Relaxed structures: K2AgAuTe2

Films of K2AgAuTe2 with (11-20) faces were cut to different thicknesses. Each has the bulk's composition, and bare surfaces. The in-plane lattice was held at the bulk's, and all atoms relaxed.

The (11-20) surface of K2AgAuTe2 (P-6m2), 4.7 Å film, relaxed in r2SCAN:
12
Lattice="9.7091 0 0 0 8.2236 0 0 0 15.3452" pbc="T T F"
Te 4.855 0.83 6.099
Te 0 7.028 6.204
K 2.447 4.346 6.466
K 7.262 4.346 6.466
Ag 0 1.285 7.081
Au 4.855 6.835 7.473
Au 4.855 2.723 7.872
Ag 0 5.397 8.264
K 2.447 0.235 8.879
K 7.262 0.235 8.879
Te 0 2.916 9.141
Te 4.855 4.942 9.246

The (11-20) surface of K2AgAuTe2 (P-6m2), 4.7 Å film, relaxed in PBEsol:
12
Lattice="9.6937 0 0 0 8.123 0 0 0 15.3452" pbc="T T F"
Te 4.847 0.687 6.086
Te 0 7.035 6.193
K 2.445 4.321 6.512
K 7.248 4.321 6.512
Ag 0 1.345 7.125
Au 4.847 6.661 7.531
Au 4.847 2.599 7.814
Ag 0 5.407 8.22
K 2.445 0.259 8.833
K 7.248 0.259 8.833
Te 0 2.973 9.152
Te 4.847 4.748 9.259

The (11-20) surface of K2AgAuTe2 (P-6m2), 7.0 Å film, relaxed in r2SCAN:
18
Lattice="9.7091 0 0 0 8.2236 0 0 0 17.6903" pbc="T T F"
Te 4.855 1.545 6.26
Te 0 6.667 6.255
K 2.446 4.173 6.518
K 7.264 4.173 6.518
Ag 0 0.975 6.995
Au 4.855 7.298 7.11
Au 4.855 2.125 8.845
Te 0 2.917 8.845
Te 4.855 5.311 8.845
Ag 0 5.849 8.845
K 2.369 8.186 8.845
K 7.34 8.186 8.845
Au 4.855 7.298 10.58
Ag 0 0.975 10.695
K 2.446 4.173 11.172
K 7.264 4.173 11.172
Te 4.855 1.545 11.43
Te 0 6.667 11.436

The (11-20) surface of K2AgAuTe2 (P-6m2), 7.0 Å film, relaxed in PBEsol:
18
Lattice="9.6937 0 0 0 8.123 0 0 0 17.6903" pbc="T T F"
Te 4.847 1.516 6.295
Te 0 6.586 6.284
K 2.432 4.115 6.545
K 7.262 4.115 6.545
Ag 0 0.958 7.055
Au 4.847 7.182 7.139
Au 4.847 2.193 8.845
Te 0 2.913 8.845
Te 4.847 5.187 8.845
Ag 0 5.788 8.845
K 2.393 8.103 8.845
K 7.301 8.103 8.845
Ag 0 0.958 10.636
Au 4.847 7.182 10.552
K 2.432 4.115 11.145
K 7.262 4.115 11.145
Te 4.847 1.516 11.395
Te 0 6.586 11.407

The (11-20) surface of K2AgAuTe2 (P-6m2), 9.4 Å film, relaxed in r2SCAN:
24
Lattice="9.7091 0 0 0 8.2236 0 0 0 20.0355" pbc="T T F"
Te 4.855 1.691 6.182
Te 0 6.622 6.217
K 2.435 4.188 6.476
K 7.274 4.188 6.476
Ag 0 0.898 6.959
Au 4.855 7.508 7.143
Au 4.855 2.191 8.772
Te 0 2.803 8.796
Te 4.855 5.453 8.753
Ag 0 5.663 8.755
K 2.379 8.18 9.018
K 7.331 8.18 9.018
K 2.379 4.068 11.018
K 7.331 4.068 11.018
Te 0 6.915 11.24
Te 4.855 1.341 11.282
Ag 0 1.551 11.281
Au 4.855 6.302 11.264
Au 4.855 3.396 12.892
Ag 0 5.01 13.077
K 2.435 0.076 13.559
K 7.274 0.076 13.559
Te 0 2.51 13.819
Te 4.855 5.803 13.854

The (11-20) surface of K2AgAuTe2 (P-6m2), 9.4 Å film, relaxed in PBEsol:
24
Lattice="9.6937 0 0 0 8.123 0 0 0 20.0355" pbc="T T F"
Te 4.847 1.626 6.242
Te 0 6.541 6.263
K 2.43 4.121 6.534
K 7.264 4.121 6.534
Ag 0 0.891 7.019
Au 4.847 7.344 7.167
Au 4.847 2.317 8.784
Te 0 2.785 8.831
Te 4.847 5.329 8.813
Ag 0 5.588 8.772
K 2.394 8.1 9.006
K 7.3 8.1 9.006
K 2.394 4.038 11.03
K 7.3 4.038 11.03
Te 4.847 1.267 11.222
Te 0 6.846 11.205
Ag 0 1.527 11.264
Au 4.847 6.378 11.252
Au 4.847 3.282 12.869
Ag 0 4.953 13.017
K 2.43 0.059 13.502
K 7.264 0.059 13.502
Te 0 2.479 13.772
Te 4.847 5.687 13.793
